Relaxed structures: MnPt2Sn4

Films of MnPt2Sn4 were cut with (0001) or (10-11) faces. Each has the bulk's composition, and bare surfaces. Indices refer to the conventional cell of the ordered crystal (R-3m). The in-plane lattice was held at the bulk's, and all atoms relaxed.

MnPt2Sn4 (R-3m), spin-polarized, relaxed in PBEsol:
{"group": "R-3m", "cell": {"a": 4.307, "c": 27.325}, "sites": [["Mn", "3a", 0, 0, 0], ["Pt", "6c", 0, 0, 0.0949], ["Sn", "6c", 0, 0, 0.2008], ["Sn", "6c", 0, 0, 0.3806]]}

The (0001) surface of MnPt2Sn4 (R-3m), 9.1 Å film, spin-polarized, relaxed in r2SCAN:
7
Lattice="4.3737 0 0 -2.1868 3.7877 0 0 0 20.2416" pbc="T T F"
Sn 0 0 6.547
Pt 2.187 1.263 7.513
Sn 0 2.525 8.671
Mn 2.187 1.263 10.121
Sn 0 0 11.571
Pt 2.187 1.263 12.728
Sn 0 2.525 13.694

The (0001) surface of MnPt2Sn4 (R-3m), 9.1 Å film, spin-polarized, relaxed in PBEsol:
7
Lattice="4.3069 0 0 -2.1535 3.7299 0 0 0 20.2416" pbc="T T F"
Sn 0 0 6.589
Pt 2.153 1.243 7.559
Sn 0 2.487 8.826
Mn 2.153 1.243 10.121
Sn 0 0 11.416
Pt 2.153 1.243 12.683
Sn 0 2.487 13.653

The (10-11) surface of MnPt2Sn4 (R-3m), 11.1 Å film, spin-polarized, relaxed in r2SCAN:
21
Lattice="9.4738 -0.0264 0 -0.9977 4.2584 0 0 0 23.2038" pbc="T T F"
Sn 1.81 0.424 6.677
Sn 5.28 3.483 6.963
Pt 2.56 2.846 7.594
Mn -0.07 2.23 7.842
Pt 6.854 1.606 8.227
Sn 4.221 0.989 8.611
Sn 7.713 4.053 9.195
Sn 1.704 2.645 10.166
Sn 6.299 1.476 10.851
Pt 3.533 0.828 11.271
Mn 0.985 0.231 11.602
Pt 6.914 3.866 11.933
Sn 4.147 3.218 12.353
Sn 8.743 2.048 13.038
Sn 2.734 0.641 14.008
Sn 6.226 3.705 14.593
Pt 3.592 3.088 14.976
Mn 1.042 2.49 15.362
Pt 7.887 1.848 15.609
Sn 5.167 1.211 16.241
Sn 0.16 0.038 16.527

The (10-11) surface of MnPt2Sn4 (R-3m), 11.1 Å film, spin-polarized, relaxed in PBEsol:
21
Lattice="9.4416 0.0003 0 -0.9825 4.1934 0 0 0 23.2038" pbc="T T F"
Sn 1.757 0.412 6.785
Sn 5.303 3.454 7.011
Pt 2.586 2.818 7.644
Mn -0.019 2.207 7.898
Pt 6.923 1.622 8.26
Sn 4.26 0.998 8.658
Sn 7.844 4.049 9.259
Sn 1.611 2.589 10.185
Sn 6.293 1.474 10.858
Pt 3.486 0.817 11.269
Mn 0.983 0.23 11.602
Pt 6.939 3.837 11.935
Sn 4.131 3.18 12.346
Sn 8.813 2.065 13.019
Sn 2.581 0.605 13.945
Sn 6.164 3.656 14.545
Pt 3.501 3.032 14.944
Mn 1.002 2.447 15.306
Pt 7.838 1.836 15.56
Sn 5.122 1.2 16.193
Sn 0.208 0.049 16.419
